Relaxed structures: TiNi2Sn

In TiNi2Sn, one Ti atom in 8 was replaced by Hf or Ta. All runs used one cell of 32 atoms, in which the atoms and the lattice relaxed.

TiNi2Sn (Fm-3m), relaxed in optPBE-vdW (VASP):
{"group": "Fm-3m", "cell": {"a": 6.139}, "sites": [["Ni", "8c", 0.25, 0.25, 0.25], ["Sn", "4b", 0, 0, 0.5], ["Ti", "4a", 0, 0, 0]]}

TiNi2Sn (Fm-3m), relaxed in HSE03 (our DFT code):
{"group": "Fm-3m", "cell": {"a": 6.061}, "sites": [["Ni", "8c", 0.25, 0.25, 0.25], ["Sn", "4b", 0, 0, 0.5], ["Ti", "4a", 0, 0, 0]]}

Hf substituting for Ti in TiNi2Sn (Fm-3m), 1 in 8, relaxed in r2SCAN (our DFT code):
{"group": "Fm-3m", "cell": {"a": 12.176}, "sites": [["Hf", "4a", 0, 0, 0], ["Ni", "32f", 0.1255, 0.1255, 0.3745], ["Ni", "32f", 0.1271, 0.1271, 0.1271], ["Sn", "8c", 0.25, 0.25, 0.25], ["Sn", "24e", 0, 0, 0.2517], ["Ti", "4b", 0, 0, 0.5], ["Ti", "24d", 0, 0.25, 0.25]]}

Hf substituting for Ti in TiNi2Sn (Fm-3m), 1 in 8, relaxed in PBEsol (our DFT code):
{"group": "Fm-3m", "cell": {"a": 12.122}, "sites": [["Hf", "4a", 0, 0, 0], ["Ni", "32f", 0.1256, 0.1256, 0.3744], ["Ni", "32f", 0.127, 0.127, 0.127], ["Sn", "8c", 0.25, 0.25, 0.25], ["Sn", "24e", 0, 0, 0.2518], ["Ti", "4b", 0, 0, 0.5], ["Ti", "24d", 0, 0.25, 0.25]]}

Hf substituting for Ti in TiNi2Sn (Fm-3m), 1 in 8, relaxed in optPBE-vdW (VASP):
{"group": "Fm-3m", "cell": {"a": 12.319}, "sites": [["Hf", "4a", 0, 0, 0], ["Ni", "32f", 0.1255, 0.1255, 0.3745], ["Ni", "32f", 0.1268, 0.1268, 0.1268], ["Sn", "8c", 0.25, 0.25, 0.25], ["Sn", "24e", 0, 0, 0.2518], ["Ti", "4b", 0, 0, 0.5], ["Ti", "24d", 0, 0.25, 0.25]]}

Hf substituting for Ti in TiNi2Sn (Fm-3m), 1 in 8, relaxed in r2SCAN+SOC (our DFT code):
{"group": "Fm-3m", "cell": {"a": 12.174}, "sites": [["Hf", "4a", 0, 0, 0], ["Ni", "32f", 0.1255, 0.1255, 0.3745], ["Ni", "32f", 0.1271, 0.1271, 0.1271], ["Sn", "8c", 0.25, 0.25, 0.25], ["Sn", "24e", 0, 0, 0.2517], ["Ti", "4b", 0, 0, 0.5], ["Ti", "24d", 0, 0.25, 0.25]]}

Hf substituting for Ti in TiNi2Sn (Fm-3m), 1 in 8, relaxed in HSE06 (our DFT code):
{"group": "Fm-3m", "cell": {"a": 12.158}, "sites": [["Hf", "4a", 0, 0, 0], ["Ni", "32f", 0.1254, 0.1254, 0.3746], ["Ni", "32f", 0.1273, 0.1273, 0.1273], ["Sn", "8c", 0.25, 0.25, 0.25], ["Sn", "24e", 0, 0, 0.2517], ["Ti", "4b", 0, 0, 0.5], ["Ti", "24d", 0, 0.25, 0.25]]}

Hf substituting for Ti in TiNi2Sn (Fm-3m), 1 in 8, relaxed in HSE03 (our DFT code):
{"group": "Fm-3m", "cell": {"a": 12.169}, "sites": [["Hf", "4a", 0, 0, 0], ["Ni", "32f", 0.1254, 0.1254, 0.3746], ["Ni", "32f", 0.1273, 0.1273, 0.1273], ["Sn", "8c", 0.25, 0.25, 0.25], ["Sn", "24e", 0, 0, 0.2517], ["Ti", "4b", 0, 0, 0.5], ["Ti", "24d", 0, 0.25, 0.25]]}

Ta substituting for Ti in TiNi2Sn (Fm-3m), 1 in 8, relaxed in r2SCAN (our DFT code):
{"group": "Fm-3m", "cell": {"a": 12.153}, "sites": [["Ni", "32f", 0.1241, 0.1241, 0.1241], ["Ni", "32f", 0.1255, 0.1255, 0.3745], ["Sn", "8c", 0.25, 0.25, 0.25], ["Sn", "24e", 0, 0, 0.252], ["Ta", "4a", 0, 0, 0], ["Ti", "4b", 0, 0, 0.5], ["Ti", "24d", 0, 0.25, 0.25]]}

Ta substituting for Ti in TiNi2Sn (Fm-3m), 1 in 8, relaxed in PBEsol (our DFT code):
{"group": "Fm-3m", "cell": {"a": 12.1}, "sites": [["Ni", "32f", 0.1242, 0.1242, 0.1242], ["Ni", "32f", 0.1255, 0.1255, 0.3745], ["Sn", "8c", 0.25, 0.25, 0.25], ["Sn", "24e", 0, 0, 0.2521], ["Ta", "4a", 0, 0, 0], ["Ti", "4b", 0, 0, 0.5], ["Ti", "24d", 0, 0.25, 0.25]]}

Ta substituting for Ti in TiNi2Sn (Fm-3m), 1 in 8, relaxed in optPBE-vdW (VASP):
{"group": "Fm-3m", "cell": {"a": 12.298}, "sites": [["Ni", "32f", 0.1241, 0.1241, 0.1241], ["Ni", "32f", 0.1256, 0.1256, 0.3744], ["Sn", "8c", 0.25, 0.25, 0.25], ["Sn", "24e", 0, 0, 0.2522], ["Ta", "4a", 0, 0, 0], ["Ti", "4b", 0, 0, 0.5], ["Ti", "24d", 0, 0.25, 0.25]]}

Ta substituting for Ti in TiNi2Sn (Fm-3m), 1 in 8, relaxed in r2SCAN+SOC (our DFT code):
{"group": "Fm-3m", "cell": {"a": 12.151}, "sites": [["Ni", "32f", 0.1241, 0.1241, 0.1241], ["Ni", "32f", 0.1255, 0.1255, 0.3745], ["Sn", "8c", 0.25, 0.25, 0.25], ["Sn", "24e", 0, 0, 0.2521], ["Ta", "4a", 0, 0, 0], ["Ti", "4b", 0, 0, 0.5], ["Ti", "24d", 0, 0.25, 0.25]]}

Ta substituting for Ti in TiNi2Sn (Fm-3m), 1 in 8, relaxed in HSE06 (our DFT code):
{"group": "Fm-3m", "cell": {"a": 12.131}, "sites": [["Ni", "32f", 0.1246, 0.1246, 0.1246], ["Ni", "32f", 0.1252, 0.1252, 0.3748], ["Sn", "8c", 0.25, 0.25, 0.25], ["Sn", "24e", 0, 0, 0.2514], ["Ta", "4a", 0, 0, 0], ["Ti", "4b", 0, 0, 0.5], ["Ti", "24d", 0, 0.25, 0.25]]}

Ta substituting for Ti in TiNi2Sn (Fm-3m), 1 in 8, relaxed in HSE03 (our DFT code):
{"group": "Fm-3m", "cell": {"a": 12.142}, "sites": [["Ni", "32f", 0.1246, 0.1246, 0.1246], ["Ni", "32f", 0.1252, 0.1252, 0.3748], ["Sn", "8c", 0.25, 0.25, 0.25], ["Sn", "24e", 0, 0, 0.2514], ["Ta", "4a", 0, 0, 0], ["Ti", "4b", 0, 0, 0.5], ["Ti", "24d", 0, 0.25, 0.25]]}
